Relaxed structures: AuCuSn2

A uniaxial stress strained AuCuSn2 along [0001]. Positive strain is tensile. The atoms and the rest of the lattice relaxed, so that the only stress is the imposed one.

AuCuSn2 (P3m1), relaxed in LDA (VASP):
{"group": "P3m1", "cell": {"a": 4.197, "c": 15.618}, "sites": [["Au", "1a", 0, 0, 0.1626], ["Au", "1a", 0, 0, 0.4947], ["Au", "1a", 0, 0, 0.6759], ["Cu", "1a", 0, 0, 0.329], ["Cu", "1a", 0, 0, 0.8419], ["Cu", "1a", 0, 0, 0.996], ["Sn", "1b", "1/3", "2/3", 0.072], ["Sn", "1b", "1/3", "2/3", 0.4051], ["Sn", "1b", "1/3", "2/3", 0.7656], ["Sn", "1c", "2/3", "1/3", 0.253], ["Sn", "1c", "2/3", "1/3", 0.5854], ["Sn", "1c", "2/3", "1/3", 0.9189]]}

AuCuSn2 (P3m1), -2% uniaxial strain along [0001], relaxed in r2SCAN (VASP):
{"group": "P3m1", "cell": {"a": 4.279, "c": 15.556}, "sites": [["Au", "1a", 0, 0, 0.1627], ["Au", "1a", 0, 0, 0.4947], ["Au", "1a", 0, 0, 0.6758], ["Cu", "1a", 0, 0, 0.3291], ["Cu", "1a", 0, 0, 0.8417], ["Cu", "1a", 0, 0, 0.996], ["Sn", "1b", "1/3", "2/3", 0.0723], ["Sn", "1b", "1/3", "2/3", 0.4053], ["Sn", "1b", "1/3", "2/3", 0.7653], ["Sn", "1c", "2/3", "1/3", 0.2531], ["Sn", "1c", "2/3", "1/3", 0.5852], ["Sn", "1c", "2/3", "1/3", 0.9188]]}

AuCuSn2 (P3m1), -2% uniaxial strain along [0001], relaxed in PBEsol (Quantum ESPRESSO) (doubtful):
{"group": "P3m1", "cell": {"a": 4.252, "c": 15.424}, "sites": [["Au", "1a", 0, 0, 0.1628], ["Au", "1a", 0, 0, 0.4949], ["Au", "1a", 0, 0, 0.6755], ["Cu", "1a", 0, 0, 0.3292], ["Cu", "1a", 0, 0, 0.8415], ["Cu", "1a", 0, 0, 0.9961], ["Sn", "1b", "1/3", "2/3", 0.0724], ["Sn", "1b", "1/3", "2/3", 0.4055], ["Sn", "1b", "1/3", "2/3", 0.7652], ["Sn", "1c", "2/3", "1/3", 0.2529], ["Sn", "1c", "2/3", "1/3", 0.5853], ["Sn", "1c", "2/3", "1/3", 0.9187]]}

AuCuSn2 (P3m1), -2% uniaxial strain along [0001], relaxed in LDA (VASP):
{"group": "P3m1", "cell": {"a": 4.222, "c": 15.305}, "sites": [["Au", "1a", 0, 0, 0.1627], ["Au", "1a", 0, 0, 0.4948], ["Au", "1a", 0, 0, 0.6757], ["Cu", "1a", 0, 0, 0.3291], ["Cu", "1a", 0, 0, 0.8417], ["Cu", "1a", 0, 0, 0.996], ["Sn", "1b", "1/3", "2/3", 0.0723], ["Sn", "1b", "1/3", "2/3", 0.4054], ["Sn", "1b", "1/3", "2/3", 0.7654], ["Sn", "1c", "2/3", "1/3", 0.2528], ["Sn", "1c", "2/3", "1/3", 0.5854], ["Sn", "1c", "2/3", "1/3", 0.9189]]}

AuCuSn2 (P3m1), -1% uniaxial strain along [0001], relaxed in r2SCAN (VASP):
{"group": "P3m1", "cell": {"a": 4.267, "c": 15.714}, "sites": [["Au", "1a", 0, 0, 0.1627], ["Au", "1a", 0, 0, 0.4946], ["Au", "1a", 0, 0, 0.6759], ["Cu", "1a", 0, 0, 0.3291], ["Cu", "1a", 0, 0, 0.8418], ["Cu", "1a", 0, 0, 0.9961], ["Sn", "1b", "1/3", "2/3", 0.0722], ["Sn", "1b", "1/3", "2/3", 0.4051], ["Sn", "1b", "1/3", "2/3", 0.7654], ["Sn", "1c", "2/3", "1/3", 0.2532], ["Sn", "1c", "2/3", "1/3", 0.5852], ["Sn", "1c", "2/3", "1/3", 0.9188]]}

AuCuSn2 (P3m1), -1% uniaxial strain along [0001], relaxed in PBEsol (Quantum ESPRESSO) (doubtful):
{"group": "P3m1", "cell": {"a": 4.24, "c": 15.581}, "sites": [["Au", "1a", 0, 0, 0.1628], ["Au", "1a", 0, 0, 0.4949], ["Au", "1a", 0, 0, 0.6755], ["Cu", "1a", 0, 0, 0.3292], ["Cu", "1a", 0, 0, 0.8415], ["Cu", "1a", 0, 0, 0.9961], ["Sn", "1b", "1/3", "2/3", 0.0722], ["Sn", "1b", "1/3", "2/3", 0.4054], ["Sn", "1b", "1/3", "2/3", 0.7652], ["Sn", "1c", "2/3", "1/3", 0.2531], ["Sn", "1c", "2/3", "1/3", 0.5854], ["Sn", "1c", "2/3", "1/3", 0.9187]]}

AuCuSn2 (P3m1), -1% uniaxial strain along [0001], relaxed in LDA (VASP):
{"group": "P3m1", "cell": {"a": 4.209, "c": 15.461}, "sites": [["Au", "1a", 0, 0, 0.1626], ["Au", "1a", 0, 0, 0.4947], ["Au", "1a", 0, 0, 0.6758], ["Cu", "1a", 0, 0, 0.3291], ["Cu", "1a", 0, 0, 0.8418], ["Cu", "1a", 0, 0, 0.996], ["Sn", "1b", "1/3", "2/3", 0.0722], ["Sn", "1b", "1/3", "2/3", 0.4052], ["Sn", "1b", "1/3", "2/3", 0.7654], ["Sn", "1c", "2/3", "1/3", 0.2529], ["Sn", "1c", "2/3", "1/3", 0.5854], ["Sn", "1c", "2/3", "1/3", 0.9189]]}

AuCuSn2 (P3m1), +1% uniaxial strain along [0001], relaxed in r2SCAN (VASP):
{"group": "P3m1", "cell": {"a": 4.245, "c": 16.032}, "sites": [["Au", "1a", 0, 0, 0.1625], ["Au", "1a", 0, 0, 0.4944], ["Au", "1a", 0, 0, 0.6762], ["Cu", "1a", 0, 0, 0.3289], ["Cu", "1a", 0, 0, 0.842], ["Cu", "1a", 0, 0, 0.996], ["Sn", "1b", "1/3", "2/3", 0.0719], ["Sn", "1b", "1/3", "2/3", 0.4047], ["Sn", "1b", "1/3", "2/3", 0.7658], ["Sn", "1c", "2/3", "1/3", 0.2533], ["Sn", "1c", "2/3", "1/3", 0.5854], ["Sn", "1c", "2/3", "1/3", 0.9189]]}

AuCuSn2 (P3m1), +1% uniaxial strain along [0001], relaxed in PBEsol (Quantum ESPRESSO) (doubtful):
{"group": "P3m1", "cell": {"a": 4.216, "c": 15.896}, "sites": [["Au", "1a", 0, 0, 0.1626], ["Au", "1a", 0, 0, 0.4947], ["Au", "1a", 0, 0, 0.6758], ["Cu", "1a", 0, 0, 0.3291], ["Cu", "1a", 0, 0, 0.8417], ["Cu", "1a", 0, 0, 0.9961], ["Sn", "1b", "1/3", "2/3", 0.072], ["Sn", "1b", "1/3", "2/3", 0.405], ["Sn", "1b", "1/3", "2/3", 0.7656], ["Sn", "1c", "2/3", "1/3", 0.2532], ["Sn", "1c", "2/3", "1/3", 0.5854], ["Sn", "1c", "2/3", "1/3", 0.9188]]}

AuCuSn2 (P3m1), +1% uniaxial strain along [0001], relaxed in LDA (VASP):
{"group": "P3m1", "cell": {"a": 4.185, "c": 15.774}, "sites": [["Au", "1a", 0, 0, 0.1625], ["Au", "1a", 0, 0, 0.4946], ["Au", "1a", 0, 0, 0.6761], ["Cu", "1a", 0, 0, 0.3289], ["Cu", "1a", 0, 0, 0.842], ["Cu", "1a", 0, 0, 0.996], ["Sn", "1b", "1/3", "2/3", 0.0719], ["Sn", "1b", "1/3", "2/3", 0.4049], ["Sn", "1b", "1/3", "2/3", 0.7658], ["Sn", "1c", "2/3", "1/3", 0.253], ["Sn", "1c", "2/3", "1/3", 0.5855], ["Sn", "1c", "2/3", "1/3", 0.9189]]}

AuCuSn2 (P3m1), +2% uniaxial strain along [0001], relaxed in r2SCAN (VASP):
{"group": "P3m1", "cell": {"a": 4.233, "c": 16.191}, "sites": [["Au", "1a", 0, 0, 0.1624], ["Au", "1a", 0, 0, 0.4942], ["Au", "1a", 0, 0, 0.6765], ["Cu", "1a", 0, 0, 0.3287], ["Cu", "1a", 0, 0, 0.8422], ["Cu", "1a", 0, 0, 0.9959], ["Sn", "1b", "1/3", "2/3", 0.0717], ["Sn", "1b", "1/3", "2/3", 0.4045], ["Sn", "1b", "1/3", "2/3", 0.7661], ["Sn", "1c", "2/3", "1/3", 0.2533], ["Sn", "1c", "2/3", "1/3", 0.5855], ["Sn", "1c", "2/3", "1/3", 0.919]]}

AuCuSn2 (P3m1), +2% uniaxial strain along [0001], relaxed in PBEsol (Quantum ESPRESSO) (doubtful):
{"group": "P3m1", "cell": {"a": 4.204, "c": 16.053}, "sites": [["Au", "1a", 0, 0, 0.1625], ["Au", "1a", 0, 0, 0.4945], ["Au", "1a", 0, 0, 0.6761], ["Cu", "1a", 0, 0, 0.3289], ["Cu", "1a", 0, 0, 0.842], ["Cu", "1a", 0, 0, 0.9961], ["Sn", "1b", "1/3", "2/3", 0.0719], ["Sn", "1b", "1/3", "2/3", 0.4047], ["Sn", "1b", "1/3", "2/3", 0.7659], ["Sn", "1c", "2/3", "1/3", 0.2531], ["Sn", "1c", "2/3", "1/3", 0.5854], ["Sn", "1c", "2/3", "1/3", 0.919]]}

AuCuSn2 (P3m1), +2% uniaxial strain along [0001], relaxed in LDA (VASP):
{"group": "P3m1", "cell": {"a": 4.173, "c": 15.93}, "sites": [["Au", "1a", 0, 0, 0.1623], ["Au", "1a", 0, 0, 0.4945], ["Au", "1a", 0, 0, 0.6763], ["Cu", "1a", 0, 0, 0.3288], ["Cu", "1a", 0, 0, 0.8422], ["Cu", "1a", 0, 0, 0.9959], ["Sn", "1b", "1/3", "2/3", 0.0717], ["Sn", "1b", "1/3", "2/3", 0.4047], ["Sn", "1b", "1/3", "2/3", 0.7661], ["Sn", "1c", "2/3", "1/3", 0.2529], ["Sn", "1c", "2/3", "1/3", 0.5856], ["Sn", "1c", "2/3", "1/3", 0.919]]}

AuCuSn2 (P3m1), +2% uniaxial strain along [0001], other dimensions held, relaxed in r2SCAN (VASP):
{"group": "P3m1", "cell": {"a": 4.256, "c": 16.191}, "sites": [["Au", "1a", 0, 0, 0.1624], ["Au", "1a", 0, 0, 0.4942], ["Au", "1a", 0, 0, 0.6764], ["Cu", "1a", 0, 0, 0.3288], ["Cu", "1a", 0, 0, 0.8421], ["Cu", "1a", 0, 0, 0.9959], ["Sn", "1b", "1/3", "2/3", 0.0719], ["Sn", "1b", "1/3", "2/3", 0.4048], ["Sn", "1b", "1/3", "2/3", 0.7658], ["Sn", "1c", "2/3", "1/3", 0.2532], ["Sn", "1c", "2/3", "1/3", 0.5854], ["Sn", "1c", "2/3", "1/3", 0.9189]]}

AuCuSn2 (P3m1), +2% uniaxial strain along [0001], other dimensions held, relaxed in PBEsol (Quantum ESPRESSO) (doubtful):
{"group": "P3m1", "cell": {"a": 4.229, "c": 16.053}, "sites": [["Au", "1a", 0, 0, 0.1625], ["Au", "1a", 0, 0, 0.4946], ["Au", "1a", 0, 0, 0.676], ["Cu", "1a", 0, 0, 0.3289], ["Cu", "1a", 0, 0, 0.8419], ["Cu", "1a", 0, 0, 0.996], ["Sn", "1b", "1/3", "2/3", 0.0721], ["Sn", "1b", "1/3", "2/3", 0.405], ["Sn", "1b", "1/3", "2/3", 0.7656], ["Sn", "1c", "2/3", "1/3", 0.253], ["Sn", "1c", "2/3", "1/3", 0.5855], ["Sn", "1c", "2/3", "1/3", 0.9189]]}

AuCuSn2 (P3m1), +2% uniaxial strain along [0001], other dimensions held, relaxed in LDA (VASP):
{"group": "P3m1", "cell": {"a": 4.198, "c": 15.93}, "sites": [["Au", "1a", 0, 0, 0.1624], ["Au", "1a", 0, 0, 0.4945], ["Au", "1a", 0, 0, 0.6762], ["Cu", "1a", 0, 0, 0.3288], ["Cu", "1a", 0, 0, 0.8421], ["Cu", "1a", 0, 0, 0.9959], ["Sn", "1b", "1/3", "2/3", 0.072], ["Sn", "1b", "1/3", "2/3", 0.405], ["Sn", "1b", "1/3", "2/3", 0.7658], ["Sn", "1c", "2/3", "1/3", 0.2529], ["Sn", "1c", "2/3", "1/3", 0.5855], ["Sn", "1c", "2/3", "1/3", 0.9189]]}
